Trigonal Sc4Rh2NiGa from first principles

The starting structure is a calculated one from the Alexandria database (agm004800434).

Method
r2SCAN: meta-GGA DFT (our DFT code), gave the structure
HSE06: hybrid DFT (our DFT code), at the r2SCAN geometry
PBEsol: plane-wave DFT (our DFT code), relaxed for itself
PET-OMat-S: machine-learned potential, relaxed for itself

Computing times, on virtual CPUs of a shared AMD EPYC server
Method | k-points | One run
r2SCAN (our DFT code) | 10×10×10 | 1.8 min on 1 CPU
r2SCAN (VASP) | 10×10×10 | not given
PBEsol (our DFT code) | 10×10×10 | 59 s on 1 CPU
r2SCAN (our DFT code, second run) | 10×10×10 | 78 s on 1 CPU
HSE06 (our DFT code) | 10×10×10 | 74 s on 16 CPUs
HSEsol (our DFT code) | 10×10×10 | 58 s on 16 CPUs
PET-OMat-S | n/a | under 1 s on 1 CPU
One run is the wall time to compute the 8-atom cell from scratch, at fixed geometry with those k-points, plus any analysis of its bands, orbitals and charges, which differs between methods.

The properties listed below are for a state with no moment on Ni. HSE06 tends to make a metal's bands too wide and its moments too large, so a GGA is often nearer to measurement. The density of states is a broadened average over interpolated bands, and can be 20% or more from the value at the Fermi level itself.

Structure
{"space_group": "R-3m (No. 166, hexagonal axes)", "abc_angstrom": [4.57, 4.57, 22.465], "angles": [90, 90, 120], "sites": [["Sc", "6c", 0, 0, 0.1209], ["Sc", "6c", 0, 0, 0.3718], ["Ni", "3a", 0, 0, 0], ["Ga", "3b", 0, 0, 0.5], ["Rh", "6c", 0, 0, 0.2501]]}

Stability
At 0 K, PBEsol finds no imaginary vibration at the zone centre.

Properties
Formation energy (eV/atom): r2SCAN gives −0.801, PBEsol gives −0.752, PET-OMat-S gives −0.742
Volume per atom (Å³): r2SCAN gives 16.93, PBEsol gives 16.53, PET-OMat-S gives 17.24
Bulk modulus (GPa): PBEsol gives 125, PET-OMat-S gives 111
Density of states at E_F (states/eV per atom): r2SCAN gives 0.55, HSE06 gives 0.43, PBEsol gives 0.60
Shear modulus (GPa): PBEsol gives 45, PET-OMat-S gives 36
Debye temperature from elasticity (K): PBEsol gives 346, PET-OMat-S gives 313
Highest phonon at Γ (cm⁻¹): PBEsol gives 257, PET-OMat-S gives 246

It has no band gap in r2SCAN. It has none in HSE06 or HSEsol either.